Crystal record: WNiSi2 (Cm)

This crystal was modelled from RuNiSi2 (Cm) by replacing Ru by W.

Structure relaxed by r2SCAN in our DFT code. Relaxed separately: PBEsol (our DFT code).

Computing times, on virtual CPUs of a shared AMD EPYC server
Method | k-points | One run
r2SCAN (our DFT code) | 15×15×10 | 2.5 min on 1 CPU
r2SCAN (VASP) | 15×15×10 | not given
PBEsol (our DFT code) | 15×15×10 | 98 s on 1 CPU
MVS (VASP) | 15×15×10 | not given
r2SCAN (our DFT code, second run) | 15×15×10 | 71 s on 1 CPU
HSE06 (our DFT code) | 12×12×8 | 59 s on 6 CPUs
RPA@r2SCAN (VASP) | n/a | not given
One run is the wall time to compute the 4-atom cell from scratch, at fixed geometry with those k-points, plus any analysis of its bands, orbitals and charges, which differs between methods. The RPA's time for a cell covers about twenty starts of its program, on the primitive cell and several k-meshes, which count as one run.

The properties listed below are for a state with no moment on Ni. The plasma energy is the unscreened one, from the bands' slopes on the Fermi surface, which was sampled on a fine grid of its own, and not on the k-mesh. It is not the plasmon's energy, which is shifted by transitions between bands. Among metals that have been measured, Drude fits to optical data mostly come within 10% of such values for simple and noble metals. They are up to about 40% lower for transition metals and their compounds, and lower still for strongly correlated ones. The mean over directions is a root mean square. Spin-orbit coupling can matter with W: in tests on metals with 5d elements, it lowered the plasma energy by 5% typically and 17% at most. The product ρλ of resistivity and mean free path follows from the Fermi surface alone, which was sampled on a fine grid of its own, and not on the k-mesh. It assumes one mean free path λ for all electrons, and gives neither ρ nor λ by itself. The smaller it is, the less resistivity a thin film's or wire's surfaces add. As a guide to real films it is rough: among metals that have been measured, fits to resistivity against thickness match it for some, and are larger for most, at times tenfold. The mean over directions is a harmonic one. Spin-orbit coupling can matter with W: in tests on W and Pt, it raised ρλ by 10 to 25%.

The crystal is monoclinic (Cm). Its primitive cell in POSCAR format:
WNiSi2
1.0
4.4668 -1.4174 -0.0863
4.4668 1.4174 -0.0863
-1.2308 0 4.065
Si Ni W
2 1 1
Direct
0.5138 0.5138 0.5244
0.2611 0.2611 0.8878
0.0011 0.0011 0.9999
0.7662 0.7662 0.392

At 0 K, the machine-learned potential MACE-MPA-0 finds it unstable, with imaginary vibration in a supercell of 64 atoms (down to 54i cm⁻¹). The RPA's numerical error is about 5 meV per atom in a crystal with a clear gap and 15 in one without, or at times three times that, so it doesn't resolve smaller differences. Its formation energies count from magnetic elements whose own energies can be 0.1 to 0.2 eV per atom off. In RPA@r2SCAN (VASP), at the r2SCAN geometry, this crystal's formation energy from the elements is −0.085 eV/atom.

Property | r2SCAN | PBEsol
Formation energy (eV/atom) | −0.119 | −0.260
Volume per atom (Å³) | 12.79 | 12.75
Drude plasma energy (mean over directions), in eV | 4.03 | 3.71
Resistivity times mean free path, ρλ (mean over directions), in 10⁻¹⁶ Ω m² | 14.8 | 15.6

It has no band gap in r2SCAN. It has none in HSE06 either.